Relaxed structures: Sr3NiAl3Ge2

The amount of Sn in Sr3NiAl3Ge2 was varied, by putting it in place of one Al atom in cells of 54, 27 and 18 atoms. In each cell the atoms and the lattice relaxed.

Sr3NiAl3Ge2 (P-62m), relaxed in PBEsol:
{"group": "P-62m", "cell": {"a": 7.126, "c": 4.477}, "sites": [["Al", "3g", 0, 0.2241, 0.5], ["Ge", "2d", "1/3", "2/3", 0.5], ["Ni", "1a", 0, 0, 0], ["Sr", "3f", 0, 0.5847, 0]]}

Sr3NiAl3Ge2 (P-62m), relaxed in HSE06:
{"group": "P-62m", "cell": {"a": 7.18, "c": 4.544}, "sites": [["Al", "3g", 0, 0.2241, 0.5], ["Ge", "2d", "1/3", "2/3", 0.5], ["Ni", "1a", 0, 0, 0], ["Sr", "3f", 0, 0.5847, 0]]}

Sr3NiAl3Ge2 (P-62m), relaxed in HISS:
{"group": "P-62m", "cell": {"a": 7.147, "c": 4.544}, "sites": [["Al", "3g", 0, 0.2246, 0.5], ["Ge", "2d", "1/3", "2/3", 0.5], ["Ni", "1a", 0, 0, 0], ["Sr", "3f", 0, 0.5846, 0]]}

Sn substituting for Al in Sr3NiAl3Ge2 (P-62m), 5.56% Sn, relaxed in r2SCAN:
54
Lattice="-7.2349 0 9.0387 3.6169 -6.2541 9.0383 3.6169 6.2541 9.0383" pbc="T T T"
Al 0.899 -1.419 2.253
Sn -1.633 0 2.266
Al 0.899 1.419 2.253
Ni 0.027 0 4.624
Al 0.806 -1.386 6.779
Al -1.6 0 6.78
Al 0.806 1.386 6.779
Sr 2.106 -3.645 9.045
Sr -1.513 -2.593 9.01
Sr -4.208 0 9.029
Ni 0.002 0 9.046
Sr -1.513 2.593 9.01
Sr 2.106 3.645 9.045
Sr 3.006 0 9.055
Ge -0.079 -4.106 11.3
Ge -3.598 -2.094 11.296
Ge 3.639 -2.101 11.297
Al 0.786 -1.378 11.303
Al -1.605 0 11.298
Al 0.786 1.378 11.303
Ge -3.598 2.094 11.296
Ge 3.639 2.101 11.297
Ge -0.079 4.106 11.3
Sr 3.015 0 13.541
Sr 2.114 -3.642 13.554
Sr -1.518 -2.59 13.589
Sr -4.21 0 13.566
Ni 0.009 0 13.555
Sr -1.518 2.59 13.589
Sr 2.114 3.642 13.554
Al -2.831 -4.87 15.828
Ge 0.005 -4.182 15.805
Ge -3.632 -2.081 15.83
Ge 3.622 -2.074 15.815
Al 0.804 -1.38 15.804
Al -1.604 0 15.845
Al 5.617 0 15.795
Al 0.804 1.38 15.804
Ge -3.632 2.081 15.83
Ge 3.622 2.074 15.815
Ge 0.005 4.182 15.805
Al -2.831 4.87 15.828
Sr -1.498 -2.602 18.06
Ni -0.015 0 18.082
Sr 2.978 0 18.078
Sr -1.498 2.602 18.06
Al 0.788 -1.395 20.334
Al -1.6 0 20.324
Al 0.788 1.395 20.334
Sr -1.499 -2.599 22.603
Ni -0.014 0 22.599
Sr 2.971 0 22.592
Sr -1.499 2.599 22.603
Ni 0.029 0 27.021

Sn substituting for Al in Sr3NiAl3Ge2 (P-62m), 5.56% Sn, relaxed in PBEsol:
54
Lattice="-7.1599 0 8.9453 3.5797 -6.1874 8.9451 3.5797 6.1874 8.9451" pbc="T T T"
Al 0.889 -1.412 2.232
Sn -1.632 0 2.243
Al 0.889 1.412 2.232
Ni 0.027 0 4.551
Al 0.804 -1.385 6.708
Al -1.601 0 6.706
Al 0.804 1.385 6.708
Sr -1.494 -2.561 8.917
Sr -4.168 0 8.94
Ni 0.004 0 8.947
Sr -1.494 2.561 8.917
Sr 2.087 -3.609 8.95
Sr 2.97 0 8.958
Sr 2.087 3.609 8.95
Ge -0.074 -4.061 11.183
Ge -3.555 -2.073 11.179
Ge 3.597 -2.075 11.181
Al 0.795 -1.379 11.186
Al -1.596 0 11.181
Al 0.795 1.379 11.186
Ge -3.555 2.073 11.179
Ge 3.597 2.075 11.181
Ge -0.074 4.061 11.183
Sr 2.094 -3.606 13.416
Sr -1.498 -2.558 13.447
Sr -4.169 0 13.422
Ni 0.01 0 13.417
Sr 2.979 0 13.406
Sr -1.498 2.558 13.447
Sr 2.094 3.606 13.416
Ge 0.003 -4.138 15.642
Al 0.801 -1.379 15.644
Al 5.547 0 15.633
Al 0.801 1.379 15.644
Ge 0.003 4.138 15.642
Al -2.79 -4.803 15.664
Ge -3.591 -2.057 15.666
Ge 3.586 -2.054 15.653
Al -1.606 0 15.681
Ge -3.591 2.057 15.666
Ge 3.586 2.054 15.653
Al -2.79 4.803 15.664
Sr -1.48 -2.571 17.877
Ni -0.014 0 17.895
Sr 2.943 0 17.892
Sr -1.48 2.571 17.877
Al 0.784 -1.391 20.124
Al -1.607 0 20.117
Al 0.784 1.391 20.124
Sr -1.481 -2.569 22.369
Ni -0.015 0 22.365
Sr 2.935 0 22.358
Sr -1.481 2.569 22.369
Ni 0.03 0 26.765

Sn substituting for Al in Sr3NiAl3Ge2 (P-62m), 5.56% Sn, relaxed in HSE06:
54
Lattice="-7.2033 0 9.0885 3.6007 -6.2311 9.0878 3.6007 6.2311 9.0878" pbc="T T T"
Sn -1.651 0 2.28
Ni 0.016 0 4.651
Al 0.811 -1.394 6.817
Al -1.614 0 6.817
Al 0.811 1.394 6.817
Sr 2.098 -3.636 9.094
Sr -1.502 -2.579 9.058
Sr -4.192 0 9.083
Ni 0.002 0 9.094
Sr 2.987 0 9.102
Sr -1.502 2.579 9.058
Sr 2.098 3.636 9.094
Al -6.303 -1.423 11.348
Al -6.303 1.423 11.348
Ge -0.08 -4.097 11.362
Ge -3.574 -2.09 11.359
Ge 3.616 -2.092 11.36
Al 0.802 -1.391 11.369
Al -1.601 0 11.354
Al 0.802 1.391 11.369
Ge -3.574 2.09 11.359
Ge 3.616 2.092 11.36
Ge -0.08 4.097 11.362
Sr 2.104 -3.634 13.63
Sr -4.196 0 13.635
Ni 0.019 0 13.628
Sr 3.001 0 13.619
Sr 2.104 3.634 13.63
Sr -1.507 -2.574 13.664
Sr -1.507 2.574 13.664
Al -2.807 -4.834 15.919
Ge 0 -4.168 15.893
Ge -3.616 -2.073 15.916
Ge 3.606 -2.07 15.9
Al 0.81 -1.392 15.887
Al -1.617 0 15.944
Al 5.58 0 15.878
Al 0.81 1.392 15.887
Ge -3.616 2.073 15.916
Ge 3.606 2.07 15.9
Ge 0 4.168 15.893
Al -2.807 4.834 15.919
Sr -1.49 -2.588 18.162
Ni -0.022 0 18.185
Sr 2.957 0 18.173
Sr -1.49 2.588 18.162
Al 0.793 -1.406 20.444
Al -1.613 0 20.43
Al 0.793 1.406 20.444
Sr -1.491 -2.587 22.724
Ni -0.018 0 22.729
Sr 2.947 0 22.718
Sr -1.491 2.587 22.724
Ni 0.025 0 27.176

Sn substituting for Al in Sr3NiAl3Ge2 (P-62m), 5.56% Sn, relaxed in HISS:
54
Lattice="-7.1678 0 9.093 3.583 -6.2001 9.0923 3.583 6.2001 9.0923" pbc="T T T"
Sn -1.652 0 2.281
Ni 0.012 0 4.649
Al 0.808 -1.39 6.82
Al -1.608 0 6.819
Al 0.808 1.39 6.82
Sr 2.086 -3.619 9.1
Sr -1.494 -2.566 9.063
Sr -4.171 0 9.088
Ni 0.003 0 9.099
Sr 2.971 0 9.106
Sr -1.494 2.566 9.063
Sr 2.086 3.619 9.1
Ge -0.081 -4.08 11.368
Ge -3.554 -2.08 11.365
Ge 3.597 -2.082 11.366
Al -6.271 -1.415 11.352
Al 0.801 -1.387 11.378
Al -1.594 0 11.357
Al -6.271 1.415 11.352
Al 0.801 1.387 11.378
Ge -3.554 2.08 11.365
Ge 3.597 2.082 11.366
Ge -0.081 4.08 11.368
Sr 2.093 -3.617 13.636
Sr -4.175 0 13.642
Ni 0.024 0 13.633
Sr 2.988 0 13.627
Sr 2.093 3.617 13.636
Sr -1.499 -2.56 13.671
Sr -1.499 2.56 13.671
Al -2.792 -4.807 15.93
Ge 0 -4.146 15.902
Ge -3.599 -2.064 15.924
Ge 3.588 -2.061 15.907
Al 0.808 -1.389 15.892
Al 5.551 0 15.887
Al 0.808 1.389 15.892
Ge -3.599 2.064 15.924
Ge 3.588 2.061 15.907
Ge 0 4.146 15.902
Al -2.792 4.807 15.93
Al -1.612 0 15.959
Sr -1.483 -2.576 18.172
Ni -0.025 0 18.194
Sr 2.941 0 18.18
Sr -1.483 2.576 18.172
Al -1.608 0 20.435
Al 0.792 -1.401 20.454
Al 0.792 1.401 20.454
Sr -1.483 -2.574 22.733
Ni -0.017 0 22.742
Sr 2.932 0 22.731
Sr -1.483 2.574 22.733
Ni 0.022 0 27.195

Sn substituting for Al in Sr3NiAl3Ge2 (P-62m), 11.1% Sn, relaxed in r2SCAN:
27
Lattice="-3.6411 6.2734 -4.5079 7.2779 0 -4.5045 -3.6411 -6.2734 -4.5079" pbc="T T T"
Sn -1.642 0 -11.294
Al 0.902 -1.414 -11.245
Al 0.902 1.414 -11.245
Sr -1.536 -2.611 -9.051
Sr -1.536 2.611 -9.051
Sr 2.134 -3.648 -8.991
Sr -4.269 0 -9.03
Sr 3.046 0 -8.981
Sr 2.134 3.648 -8.991
Ni 0.037 0 -8.926
Ge -0.086 -4.125 -6.774
Ge -3.619 -2.084 -6.758
Al 0.763 -1.376 -6.767
Al 0.763 1.376 -6.767
Ge -3.619 2.084 -6.758
Ge -0.086 4.125 -6.774
Ge 3.675 -2.096 -6.745
Al -1.635 0 -6.738
Ge 3.675 2.096 -6.745
Sr -1.519 -2.605 -4.491
Ni -0.01 0 -4.515
Sr 2.994 0 -4.521
Sr -1.519 2.605 -4.491
Al 0.789 -1.394 -2.257
Al -1.604 0 -2.253
Al 0.789 1.394 -2.257
Ni 0.019 0 -0.108

Sn substituting for Al in Sr3NiAl3Ge2 (P-62m), 11.1% Sn, relaxed in PBEsol:
27
Lattice="-3.6 6.2074 -4.4627 7.1975 0 -4.4608 -3.6 -6.2074 -4.4627" pbc="T T T"
Sn -1.641 0 -11.18
Al 0.89 -1.408 -11.14
Al 0.89 1.408 -11.14
Sr -1.513 -2.578 -8.957
Sr -1.513 2.578 -8.957
Sr 2.111 -3.614 -8.909
Sr -4.223 0 -8.934
Ni 0.038 0 -8.858
Sr 3.01 0 -8.906
Sr 2.111 3.614 -8.909
Ge -0.081 -4.082 -6.705
Ge -3.573 -2.068 -6.692
Ge 3.621 -2.069 -6.68
Al 0.78 -1.379 -6.702
Al -1.615 0 -6.673
Al 0.78 1.379 -6.702
Ge -3.573 2.068 -6.692
Ge 3.621 2.069 -6.68
Ge -0.081 4.082 -6.705
Ni -0.01 0 -4.466
Sr 2.952 0 -4.47
Sr -1.498 -2.572 -4.444
Sr -1.498 2.572 -4.444
Al 0.786 -1.392 -2.231
Al -1.611 0 -2.227
Al 0.786 1.392 -2.231
Ni 0.017 0 -0.081

Sn substituting for Al in Sr3NiAl3Ge2 (P-62m), 11.1% Sn, relaxed in HSE06:
27
Lattice="-3.6222 6.2517 -4.5325 7.2399 0 -4.5288 -3.6222 -6.2517 -4.5325" pbc="T T T"
Sn -1.661 0 -11.358
Al 0.901 -1.425 -11.302
Al 0.901 1.425 -11.302
Sr -1.524 -2.597 -9.099
Sr -4.254 0 -9.07
Sr -1.524 2.597 -9.099
Sr 2.121 -3.642 -9.045
Ni 0.038 0 -8.977
Sr 3.03 0 -9.042
Sr 2.121 3.642 -9.045
Ge -0.086 -4.118 -6.808
Ge -3.593 -2.084 -6.794
Ge 3.644 -2.084 -6.784
Al 0.784 -1.392 -6.81
Al -1.627 0 -6.768
Al 0.784 1.392 -6.81
Ge -3.593 2.084 -6.794
Ge 3.644 2.084 -6.784
Ge -0.086 4.118 -6.808
Sr -1.506 -2.592 -4.512
Ni -0.012 0 -4.541
Sr 2.968 0 -4.542
Sr -1.506 2.592 -4.512
Al 0.795 -1.406 -2.267
Al -1.621 0 -2.266
Al 0.795 1.406 -2.267
Ni 0.006 0 -0.11

Sn substituting for Al in Sr3NiAl3Ge2 (P-62m), 11.1% Sn, relaxed in HISS:
27
Lattice="-3.6021 6.2144 -4.5403 7.199 0 -4.5361 -3.6021 -6.2144 -4.5403" pbc="T T T"
Sn -1.662 0 -11.381
Al 0.896 -1.416 -11.313
Al 0.896 1.416 -11.313
Sr 2.109 -3.622 -9.06
Sr -1.515 -2.579 -9.115
Sr -4.232 0 -9.081
Sr 3.015 0 -9.059
Sr -1.515 2.579 -9.115
Sr 2.109 3.622 -9.06
Ni 0.04 0 -8.998
Ge -0.088 -4.097 -6.819
Ge -3.569 -2.075 -6.805
Ge 3.621 -2.073 -6.797
Al 0.783 -1.389 -6.828
Al -1.615 0 -6.778
Al 0.783 1.389 -6.828
Ge -3.569 2.075 -6.805
Ge 3.621 2.073 -6.797
Ge -0.088 4.097 -6.819
Ni -0.012 0 -4.551
Sr 2.947 0 -4.552
Sr -1.497 -2.577 -4.518
Sr -1.497 2.577 -4.518
Al 0.793 -1.401 -2.271
Al -1.614 0 -2.266
Al 0.793 1.401 -2.271
Ni -0.003 0 -0.11

Sn substituting for Al in Sr3NiAl3Ge2 (P-62m), 16.7% Sn, relaxed in r2SCAN:
{"group": "Amm2", "cell": {"a": 9.039, "b": 12.547, "c": 7.298}, "sites": [["Al", "2b", 0.5, 0, 0.7783], ["Al", "4d", 0, 0.1126, 0.1205], ["Al", "4e", 0.5, 0.11, 0.1082], ["Ge", "4d", 0, 0.173, 0.4949], ["Ge", "4e", 0.5, 0.1648, 0.5003], ["Ni", "4c", 0.2605, 0, 0.0034], ["Sn", "2a", 0, 0, 0.7746], ["Sr", "4c", 0.2503, 0, 0.4139], ["Sr", "8f", 0.2537, 0.208, 0.7912]]}

Sn substituting for Al in Sr3NiAl3Ge2 (P-62m), 16.7% Sn, relaxed in PBEsol:
{"group": "Amm2", "cell": {"a": 8.948, "b": 12.414, "c": 7.223}, "sites": [["Al", "2a", 0, 0, 0.7761], ["Al", "4d", 0, 0.1113, 0.1097], ["Al", "4e", 0.5, 0.1132, 0.121], ["Ge", "4d", 0, 0.1649, 0.5], ["Ge", "4e", 0.5, 0.173, 0.4952], ["Ni", "4c", 0.2417, 0, 0.0034], ["Sn", "2b", 0.5, 0, 0.7729], ["Sr", "4c", 0.2499, 0, 0.4132], ["Sr", "8f", 0.2465, 0.2077, 0.7915]]}

Sn substituting for Al in Sr3NiAl3Ge2 (P-62m), 16.7% Sn, relaxed in HSE06:
{"group": "Amm2", "cell": {"a": 9.08, "b": 12.507, "c": 7.267}, "sites": [["Al", "2a", 0, 0, 0.7757], ["Al", "4d", 0, 0.1115, 0.1095], ["Al", "4e", 0.5, 0.1138, 0.1221], ["Ge", "4d", 0, 0.1647, 0.5], ["Ge", "4e", 0.5, 0.1728, 0.4957], ["Ni", "4c", 0.2391, 0, 0.0026], ["Sn", "2b", 0.5, 0, 0.7722], ["Sr", "4c", 0.2497, 0, 0.4133], ["Sr", "8f", 0.2464, 0.2078, 0.7915]]}

Sn substituting for Al in Sr3NiAl3Ge2 (P-62m), 16.7% Sn, relaxed in HISS:
{"group": "Amm2", "cell": {"a": 9.075, "b": 12.447, "c": 7.231}, "sites": [["Al", "2a", 0, 0, 0.7756], ["Al", "4d", 0, 0.1118, 0.1095], ["Al", "4e", 0.5, 0.1138, 0.1223], ["Ge", "4d", 0, 0.1648, 0.5002], ["Ge", "4e", 0.5, 0.1725, 0.4959], ["Ni", "4c", 0.2397, 0, 0.0021], ["Sn", "2b", 0.5, 0, 0.7714], ["Sr", "4c", 0.2496, 0, 0.4134], ["Sr", "8f", 0.2466, 0.2079, 0.7916]]}
